Computed properties of AgIBr2 (C2/m)

The starting structure is a calculated one from the Alexandria database (agm003633179).

Our DFT code relaxed the cell in r2SCAN, with our DFT code's soft PAW datasets, plane waves to 500 eV, Gaussian smearing of 0.02 eV. A copy was also relaxed with the hybrid HSE06 (our DFT code), PBEsol (our DFT code) and the machine-learned potential SevenNet-0+D3(BJ).

Computing times, on virtual CPUs of a shared AMD EPYC server
Method | k-points | One run
r2SCAN (our DFT code) | 8×8×4 | 47 s on 1 CPU
r2SCAN (VASP) | 8×8×4 | not given
PBEsol (our DFT code) | 8×8×4 | 28 s on 1 CPU
rMGGAC (VASP) | 8×8×4 | not given
r2SCAN+D4 (our DFT code) | 8×8×4 | 28 s on 1 CPU
HSE06 (our DFT code) | 8×8×4 | 39 s on 4 CPUs
sX-LDA (VASP) | 4×4×2 | not given
SevenNet-0+D3(BJ) | n/a | under 1 s on 1 CPU
One run is the wall time to compute the 4-atom cell from scratch, at fixed geometry with those k-points, plus any analysis of its bands, orbitals and charges, which differs between methods.

Spin-orbit coupling is left out of the properties listed below, though the crystal holds I. The formation energy's elemental references include the Br2 molecule and the I2 molecule.

{"space_group": "C2/m (No. 12)", "abc_angstrom": [7.528, 4.223, 8.021], "angles": [90, 93.32, 90], "sites": [["Br", "4i", 0.3445, 0, 0.1826], ["Ag", "2a", 0, 0, 0], ["I", "2d", 0, 0.5, 0.5]]}

Ag has 6 Br at 2.86 to 2.90 Å.

Property | Method and value
Band gap (eV) | r2SCAN gives 0.69, HSE06 gives 1.39, PBEsol gives 0.30
Formation energy (eV/atom) | r2SCAN gives −0.407, HSE06 gives −0.339, PBEsol gives −0.355, SevenNet-0+D3(BJ) gives −0.478
Volume per atom (Å³) | r2SCAN gives 31.82, HSE06 gives 33.92, PBEsol gives 29.91, SevenNet-0+D3(BJ) gives 30.24
Bulk modulus (GPa) | PBEsol gives 23
Harmonic-mean electron mass (m_e) | r2SCAN gives 0.414
Shear modulus (GPa) | PBEsol gives 6
Debye temperature from elasticity (K) | PBEsol gives 115
Highest TO phonon at Γ (cm⁻¹) | PBEsol gives 167, SevenNet-0+D3(BJ) gives 170

In r2SCAN the gap is direct; the valence edge is mainly I p and Br p.

At 0 K, PBEsol finds no imaginary vibration at the zone centre, though SevenNet-0+D3(BJ) finds almost no stiffness against one strain.